CuPt3Cd8 (Pm-3m)

CuPt3Cd8 was derived from PtIn2 (Fm-3m) by replacing In by Cd, then replacing 25% of the Pt by Cu in an ordered pattern.

How was it computed?
Structure relaxed by r2SCAN in our DFT code. Relaxed separately: the hybrid HSE06 (our DFT code) and PBEsol (our DFT code).

Computing times, on virtual CPUs of a shared AMD EPYC server
Method | k-points | One run
r2SCAN (our DFT code) | 5×5×5 | 43 s on 1 CPU
PBEsol (our DFT code) | 5×5×5 | 22 s on 1 CPU
r2SCAN-L (VASP) | 5×5×5 | not given
HSE06 (our DFT code) | 5×5×5 | 47 s on 8 CPUs
HISS (our DFT code) | 5×5×5 | 50 s on 8 CPUs
One run is the wall time to compute the 12-atom cell from scratch, at fixed geometry with those k-points, plus any analysis of its bands, orbitals and charges, which differs between methods.

HSE06 tends to make a metal's bands too wide and its moments too large, so a GGA is often nearer to measurement. The density of states is a broadened average over interpolated bands, and can be 20% or more from the value at the Fermi level itself.

What does the calculation predict?
Property | Method and value
Formation energy (eV/atom) | r2SCAN gives −0.184, HSE06 gives −0.202, PBEsol gives −0.093
Volume per atom (Å³) | r2SCAN gives 21.27, HSE06 gives 21.73, PBEsol gives 20.74
Bulk modulus (GPa) | HSE06 gives 73, PBEsol gives 88
Density of states within 0.4 eV of E_F (states/eV per atom) | r2SCAN gives 0.36, HSE06 gives 0.33, PBEsol gives 0.37
Shear modulus (GPa) | PBEsol gives 12
Debye temperature from elasticity (K) | PBEsol gives 134

It has no band gap in r2SCAN. It has none in HSE06 or HISS either.

What is known of its stability?
At 0 K, r2SCAN finds no imaginary vibration at the zone centre. Its r2SCAN energy of mixing from PtCd2 and CuCd2 in the Fm-3m structure is +8 meV/atom.

Where are the atoms?
The crystal is cubic (Pm-3m). Its primitive cell in POSCAR format:
CuPt3Cd8
1.0
0 6.3434 0
0 0 -6.3434
-6.3434 0 0
Cd Cu Pt
8 1 3
Direct
0.2466 0.7534 0.7534
0.2466 0.2466 0.2466
0.7534 0.7534 0.2466
0.7534 0.2466 0.7534
0.7534 0.2466 0.2466
0.7534 0.7534 0.7534
0.2466 0.2466 0.7534
0.2466 0.7534 0.2466
0 0 0
0 0.5 0.5
0.5 0 0.5
0.5 0.5 0